Relaxed structures: LaB2

Biaxial strain was applied to LaB2 in the (11-20) plane. Positive strain is tensile. The atoms and the rest of the lattice relaxed, so that the only stress is the imposed one.

LaB2 (P6/mmm), relaxed in PBEsol (Quantum ESPRESSO):
{"group": "P6/mmm", "cell": {"a": 3.294, "c": 4.261}, "sites": [["B", "2d", "1/3", "2/3", 0.5], ["La", "1a", 0, 0, 0]]}

LaB2 (P6/mmm), relaxed in optB88-vdW (VASP):
{"group": "P6/mmm", "cell": {"a": 3.324, "c": 4.321}, "sites": [["B", "2d", "1/3", "2/3", 0.5], ["La", "1a", 0, 0, 0]]}

LaB2 (P6/mmm), relaxed in PBE (CP2K):
{"group": "P6/mmm", "cell": {"a": 3.347, "c": 4.306}, "sites": [["B", "2d", "1/3", "2/3", 0.5], ["La", "1a", 0, 0, 0]]}

LaB2 (P6/mmm), -1.5% biaxial strain in the (11-20) plane, relaxed in PBEsol (Quantum ESPRESSO):
{"group": "Cmmm", "cell": {"a": 3.325, "b": 5.62, "c": 4.196}, "sites": [["B", "4j", 0, 0.3346, 0.5], ["La", "2a", 0, 0, 0]]}

LaB2 (P6/mmm), -1.5% biaxial strain in the (11-20) plane, relaxed in PBE (CP2K):
{"group": "Cmmm", "cell": {"a": 3.39, "b": 5.711, "c": 4.241}, "sites": [["B", "4j", 0, 0.3358, 0.5], ["La", "2a", 0, 0, 0]]}

LaB2 (P6/mmm), +1.5% biaxial strain in the (11-20) plane, relaxed in PBEsol (Quantum ESPRESSO):
{"group": "Cmmm", "cell": {"a": 3.238, "b": 5.791, "c": 4.324}, "sites": [["B", "4j", 0, 0.3284, 0.5], ["La", "2a", 0, 0, 0]]}

LaB2 (P6/mmm), +1.5% biaxial strain in the (11-20) plane, relaxed in PBE (CP2K):
{"group": "Cmmm", "cell": {"a": 3.276, "b": 5.885, "c": 4.37}, "sites": [["B", "4j", 0, 0.3247, 0.5], ["La", "2a", 0, 0, 0]]}

LaB2 (P6/mmm), +3% biaxial strain in the (11-20) plane, relaxed in PBEsol (Quantum ESPRESSO):
{"group": "Cmmm", "cell": {"a": 3.196, "b": 5.876, "c": 4.388}, "sites": [["B", "4j", 0, 0.3216, 0.5], ["La", "2a", 0, 0, 0]]}

LaB2 (P6/mmm), +3% biaxial strain in the (11-20) plane, relaxed in optB88-vdW (VASP):
{"group": "Cmmm", "cell": {"a": 3.201, "b": 5.931, "c": 4.451}, "sites": [["B", "4j", 0, 0.3153, 0.5], ["La", "2a", 0, 0, 0]]}

LaB2 (P6/mmm), +3% biaxial strain in the (11-20) plane, relaxed in r2SCAN (VASP):
{"group": "Cmmm", "cell": {"a": 3.208, "b": 5.926, "c": 4.459}, "sites": [["B", "4j", 0, 0.3174, 0.5], ["La", "2a", 0, 0, 0]]}

LaB2 (P6/mmm), +3% biaxial strain in the (11-20) plane, relaxed in PBE (CP2K):
{"group": "Cmmm", "cell": {"a": 3.23, "b": 5.972, "c": 4.435}, "sites": [["B", "4j", 0, 0.3163, 0.5], ["La", "2a", 0, 0, 0]]}

LaB2 (P6/mmm), +3% biaxial strain in the (11-20) plane, other dimensions held, relaxed in PBEsol (Quantum ESPRESSO):
{"group": "Cmmm", "cell": {"a": 3.294, "b": 5.876, "c": 4.388}, "sites": [["B", "4j", 0, 0.3263, 0.5], ["La", "2a", 0, 0, 0]]}

LaB2 (P6/mmm), +3% biaxial strain in the (11-20) plane, other dimensions held, relaxed in PBE (CP2K):
{"group": "Cmmm", "cell": {"a": 3.348, "b": 5.972, "c": 4.435}, "sites": [["B", "4j", 0, 0.3222, 0.5], ["La", "2a", 0, 0, 0]]}
